Relaxed structures: Ag2CuIn

In Ag2CuIn, every In atom was replaced by Mg or Ru. Each began in the structure of Ag2CuIn, and the atoms and the lattice relaxed within its symmetry.

Ag2CuIn (Pmm2), relaxed in PBEsol (our DFT code):
{"group": "Pmm2", "cell": {"a": 3.156, "b": 3.469, "c": 6.05}, "sites": [["Ag", "1a", 0, 0, 0.0009], ["Ag", "1d", 0.5, 0.5, 0.2575], ["Cu", "1a", 0, 0, 0.4759], ["In", "1d", 0.5, 0.5, 0.7236]]}

Ag2CuIn (Pmm2), relaxed in r2SCAN (our DFT code) (doubtful: it relaxed to a cell whose proportions differ from the given one's by over 8%):
{"group": "Pmm2", "cell": {"a": 3.128, "b": 3.3, "c": 6.582}, "sites": [["Ag", "1a", 0, 0, 0.0014], ["Ag", "1d", 0.5, 0.5, 0.2626], ["Cu", "1a", 0, 0, 0.4775], ["In", "1d", 0.5, 0.5, 0.7163]]}

Ag2CuIn (Pmm2), relaxed in SCAN+rVV10 (VASP) (doubtful: it relaxed to a cell whose proportions differ from the given one's by over 8%):
{"group": "Pmm2", "cell": {"a": 3.116, "b": 3.259, "c": 6.525}, "sites": [["Ag", "1a", 0, 0, 0.0006], ["Ag", "1d", 0.5, 0.5, 0.2624], ["Cu", "1a", 0, 0, 0.479], ["In", "1d", 0.5, 0.5, 0.7159]]}

Ag2CuMg (Pmm2), relaxed in r2SCAN (our DFT code):
{"group": "Pmm2", "cell": {"a": 3.0, "b": 3.639, "c": 5.914}, "sites": [["Ag", "1a", 0, 0, 0.9873], ["Ag", "1d", 0.5, 0.5, 0.2592], ["Cu", "1a", 0, 0, 0.4851], ["Mg", "1d", 0.5, 0.5, 0.7263]]}

Ag2CuMg (Pmm2), relaxed in HSE03 (our DFT code):
{"group": "Pmm2", "cell": {"a": 3.041, "b": 3.785, "c": 5.783}, "sites": [["Ag", "1a", 0, 0, 0.9872], ["Ag", "1d", 0.5, 0.5, 0.2555], ["Cu", "1a", 0, 0, 0.4848], ["Mg", "1d", 0.5, 0.5, 0.7304]]}

Ag2CuMg (Pmm2), relaxed in HSE06 (our DFT code):
{"group": "Pmm2", "cell": {"a": 3.037, "b": 3.784, "c": 5.779}, "sites": [["Ag", "1a", 0, 0, 0.9874], ["Ag", "1d", 0.5, 0.5, 0.2554], ["Cu", "1a", 0, 0, 0.4847], ["Mg", "1d", 0.5, 0.5, 0.7304]]}

Ag2CuMg (Pmm2), relaxed in LDA (SIESTA):
{"group": "Pmm2", "cell": {"a": 2.943, "b": 3.578, "c": 5.774}, "sites": [["Ag", "1a", 0, 0, 0.9872], ["Ag", "1d", 0.5, 0.5, 0.2588], ["Cu", "1a", 0, 0, 0.4842], ["Mg", "1d", 0.5, 0.5, 0.7277]]}

Ag2CuRu (P4mm), unstable to distortion according to a learned potential, relaxed in r2SCAN (our DFT code):
{"group": "P4mm", "cell": {"a": 2.704, "c": 8.108}, "sites": [["Ag", "1a", 0, 0, 0.9818], ["Ag", "1b", 0.5, 0.5, 0.2591], ["Cu", "1a", 0, 0, 0.5002], ["Ru", "1b", 0.5, 0.5, 0.7168]]}

Ag2CuRu (P4mm), unstable to distortion according to a learned potential, relaxed in SCAN+rVV10 (VASP):
{"group": "P4mm", "cell": {"a": 2.69, "c": 8.024}, "sites": [["Ag", "1a", 0, 0, 0.9823], ["Ag", "1b", 0.5, 0.5, 0.2587], ["Cu", "1a", 0, 0, 0.5001], ["Ru", "1b", 0.5, 0.5, 0.7168]]}

Ag2CuRu (P4mm), unstable to distortion according to a learned potential, relaxed in HSE03 (our DFT code):
{"group": "P4mm", "cell": {"a": 2.68, "c": 8.376}, "sites": [["Ag", "1a", 0, 0, 0.9809], ["Ag", "1b", 0.5, 0.5, 0.2568], ["Cu", "1a", 0, 0, 0.5004], ["Ru", "1b", 0.5, 0.5, 0.7198]]}

Ag2CuRu (P4mm), unstable to distortion according to a learned potential, relaxed in HSE06 (our DFT code):
{"group": "P4mm", "cell": {"a": 2.676, "c": 8.38}, "sites": [["Ag", "1a", 0, 0, 0.9809], ["Ag", "1b", 0.5, 0.5, 0.2567], ["Cu", "1a", 0, 0, 0.5003], ["Ru", "1b", 0.5, 0.5, 0.72]]}

Ag2CuRu (P4mm), unstable to distortion according to a learned potential, relaxed in LDA (SIESTA):
{"group": "P4mm", "cell": {"a": 2.676, "c": 7.871}, "sites": [["Ag", "1a", 0, 0, 0.9829], ["Ag", "1b", 0.5, 0.5, 0.2586], ["Cu", "1a", 0, 0, 0.4987], ["Ru", "1b", 0.5, 0.5, 0.7177]]}
